Relaxed structures: GaAl2As3

Films of GaAl2As3 with (10-10) faces were cut to different thicknesses. Each has the bulk's composition, and bare surfaces. The in-plane lattice was held at the bulk's, and all atoms relaxed.

GaAl2As3 (P63mc), relaxed in HSE06:
{"group": "P6_3mc", "cell": {"a": 4.009, "c": 19.784}, "sites": [["Al", "2b", "1/3", "2/3", 0.6665], ["Al", "2b", "1/3", "2/3", 0], ["As", "2b", "1/3", "2/3", 0.208], ["As", "2b", "1/3", "2/3", 0.5417], ["As", "2b", "1/3", "2/3", 0.8751], ["Ga", "2b", "1/3", "2/3", 0.3327]]}

The (10-10) surface of GaAl2As3 (P63mc), 3.5 Å film, relaxed in HSE06:
12
Lattice="4.0089 0 0 0 19.7853 0 0 0 14.1546" pbc="T T F"
As 2.004 2.332 6.172
As 2.004 8.941 6.242
As 2.004 15.519 6.243
Ga 0 3.437 6.936
Al 0 10.046 6.969
Al 0 16.627 6.981
Al 2.004 0.153 7.185
Al 2.004 6.735 7.173
Ga 2.004 13.33 7.218
As 0 5.627 7.911
As 0 18.833 7.913
As 0 12.224 7.982

The (10-10) surface of GaAl2As3 (P63mc), 3.5 Å film, relaxed in PBEsol:
12
Lattice="3.9985 0 0 0 19.7457 0 0 0 14.1546" pbc="T T F"
As 1.999 2.334 6.171
As 1.999 8.918 6.204
As 1.999 15.487 6.21
Ga 0 3.432 6.955
Al 0 10.025 6.96
Al 0 16.592 6.983
Al 1.999 0.152 7.195
Al 1.999 6.72 7.172
Ga 1.999 13.304 7.2
As 0 5.614 7.944
As 0 12.207 7.983
As 0 18.791 7.951

The (10-10) surface of GaAl2As3 (P63mc), 3.5 Å film, relaxed in r2SCAN:
12
Lattice="4.002 0 0 0 19.7735 0 0 0 14.1546" pbc="T T F"
As 2.001 2.336 6.196
As 2.001 8.936 6.26
As 2.001 15.51 6.261
Ga 0 3.434 6.948
Al 0 10.041 6.97
Al 0 16.613 6.989
Al 2.001 0.154 7.185
Al 2.001 6.726 7.166
Ga 2.001 13.32 7.207
As 0 5.623 7.893
As 0 18.822 7.895
As 0 12.223 7.959

The (10-10) surface of GaAl2As3 (P63mc), 6.9 Å film, relaxed in HSE06:
24
Lattice="4.0089 0 0 0 19.7853 0 0 0 17.6182" pbc="T T F"
As 2.004 2.493 6.215
As 2.004 9.102 6.244
As 2.004 15.693 6.27
Al 2.004 0.28 7.066
Al 2.004 6.886 7.057
Ga 2.004 13.466 7.05
Ga 0 3.114 7.511
Al 0 9.716 7.524
Al 0 16.309 7.555
As 0 5.657 7.653
As 0 12.245 7.689
As 0 18.844 7.674
As 0 2.353 9.929
As 0 8.951 9.944
As 0 15.55 9.965
Al 0 6.416 10.063
Ga 0 13.007 10.107
Al 0 19.608 10.094
Ga 2.004 3.573 10.568
Al 2.004 10.173 10.552
Al 2.004 16.779 10.561
As 2.004 5.801 11.349
As 2.004 12.386 11.403
As 2.004 18.994 11.374

The (10-10) surface of GaAl2As3 (P63mc), 6.9 Å film, relaxed in PBEsol:
24
Lattice="3.9985 0 0 0 19.7457 0 0 0 17.6182" pbc="T T F"
As 1.999 2.505 6.222
As 1.999 9.101 6.24
As 1.999 15.666 6.273
Al 1.999 0.297 7.103
Al 1.999 6.892 7.088
Ga 1.999 13.448 7.076
Ga 0 3.098 7.533
Al 0 9.681 7.547
As 0 5.632 7.637
Al 0 16.254 7.581
As 0 12.213 7.687
As 0 18.789 7.663
As 0 2.34 9.931
Al 0 6.381 10.037
As 0 8.916 9.955
As 0 15.505 9.981
Ga 0 12.971 10.086
Al 0 19.554 10.071
Ga 1.999 3.576 10.542
Al 1.999 10.17 10.515
Al 1.999 16.765 10.53
As 1.999 5.793 11.345
As 1.999 12.378 11.396
As 1.999 18.974 11.378

The (10-10) surface of GaAl2As3 (P63mc), 6.9 Å film, relaxed in r2SCAN:
24
Lattice="4.002 0 0 0 19.7735 0 0 0 17.6182" pbc="T T F"
As 2.001 2.496 6.233
As 2.001 9.092 6.258
As 2.001 15.678 6.286
Al 2.001 6.87 7.04
Ga 2.001 13.455 7.049
Al 2.001 0.275 7.052
Ga 0 3.12 7.521
Al 0 9.716 7.527
As 0 5.652 7.647
Al 0 16.306 7.561
As 0 12.241 7.682
As 0 18.835 7.667
As 0 2.354 9.936
As 0 8.948 9.951
As 0 15.539 9.971
Al 0 6.419 10.058
Ga 0 13.006 10.097
Al 0 19.603 10.091
Ga 2.001 3.568 10.569
Al 2.001 10.162 10.566
Al 2.001 16.757 10.578
As 2.001 5.791 11.332
As 2.001 12.383 11.385
As 2.001 18.979 11.361

The (10-10) surface of GaAl2As3 (P63mc), 10.4 Å film, relaxed in HSE06:
36
Lattice="4.0089 0 0 0 19.7853 0 0 0 21.0819" pbc="T T F"
As 2.004 2.541 6.231
As 2.004 9.143 6.243
As 2.004 15.731 6.26
Al 2.004 6.932 7.042
Ga 2.004 13.506 7.026
Al 2.004 0.325 7.05
Ga 0 3.142 7.542
Al 0 9.742 7.538
As 0 5.686 7.638
Al 0 16.333 7.555
As 0 18.868 7.648
As 0 12.272 7.661
As 0 2.403 9.918
As 0 9.003 9.919
As 0 15.608 9.934
Al 0 6.524 9.992
Ga 0 13.132 10.016
Al 0 19.709 10.009
Ga 2.004 3.239 11.066
As 2.004 5.715 11.148
Al 2.004 9.817 11.073
Al 2.004 16.417 11.09
As 2.004 12.296 11.164
As 2.004 18.896 11.163
As 2.004 2.379 13.421
As 2.004 8.975 13.434
As 2.004 15.578 13.444
Al 2.004 6.441 13.526
Ga 2.004 13.035 13.54
Al 2.004 19.634 13.544
Al 0 10.218 14.032
Al 0 16.825 14.039
Ga 0 3.614 14.056
As 0 5.838 14.821
As 0 19.036 14.839
As 0 12.433 14.851

The (10-10) surface of GaAl2As3 (P63mc), 10.4 Å film, relaxed in PBEsol:
36
Lattice="3.9985 0 0 0 19.7457 0 0 0 21.0819" pbc="T T F"
As 1.999 2.554 6.245
As 1.999 9.144 6.236
As 1.999 15.703 6.259
Al 1.999 0.343 7.096
Al 1.999 6.941 7.078
Ga 1.999 13.492 7.058
Al 0 9.718 7.55
Ga 0 3.134 7.563
As 0 5.666 7.632
Al 0 16.283 7.572
As 0 18.815 7.647
As 0 12.246 7.669
As 0 2.394 9.923
As 0 8.979 9.921
As 0 15.565 9.943
Al 0 6.502 9.981
Ga 0 13.1 10.014
Al 0 19.661 10
Ga 1.999 3.227 11.068
As 1.999 5.693 11.139
Al 1.999 9.788 11.082
Al 1.999 16.374 11.101
As 1.999 12.267 11.159
As 1.999 18.851 11.161
As 1.999 2.373 13.413
As 1.999 8.943 13.435
As 1.999 15.539 13.45
Al 1.999 6.41 13.51
Ga 1.999 13.007 13.519
Al 1.999 19.591 13.532
Ga 0 3.619 14.024
Al 0 10.216 13.986
Al 0 16.813 14.004
As 0 5.83 14.823
As 0 12.427 14.837
As 0 19.016 14.846

The (10-10) surface of GaAl2As3 (P63mc), 10.4 Å film, relaxed in r2SCAN:
36
Lattice="4.002 0 0 0 19.7735 0 0 0 21.0819" pbc="T T F"
As 2.001 2.542 6.252
As 2.001 9.135 6.259
As 2.001 15.713 6.278
Al 2.001 0.319 7.041
Al 2.001 6.917 7.028
Ga 2.001 13.495 7.032
Al 0 9.742 7.545
Ga 0 3.147 7.554
As 0 5.68 7.633
Al 0 16.326 7.564
As 0 18.857 7.644
As 0 12.267 7.662
As 0 2.405 9.925
As 0 8.999 9.925
As 0 15.598 9.941
Al 0 6.521 9.988
Ga 0 13.128 10.014
Al 0 19.702 10.007
Ga 2.001 3.241 11.068
As 2.001 5.711 11.141
Al 2.001 9.815 11.075
Al 2.001 16.408 11.094
As 2.001 12.292 11.157
As 2.001 18.885 11.157
As 2.001 2.38 13.42
As 2.001 8.97 13.438
As 2.001 15.567 13.449
Al 2.001 6.44 13.518
Ga 2.001 13.034 13.528
Al 2.001 19.628 13.537
Ga 0 3.608 14.05
Al 0 10.206 14.041
Al 0 16.804 14.054
As 0 5.827 14.803
As 0 12.428 14.83
As 0 19.022 14.823
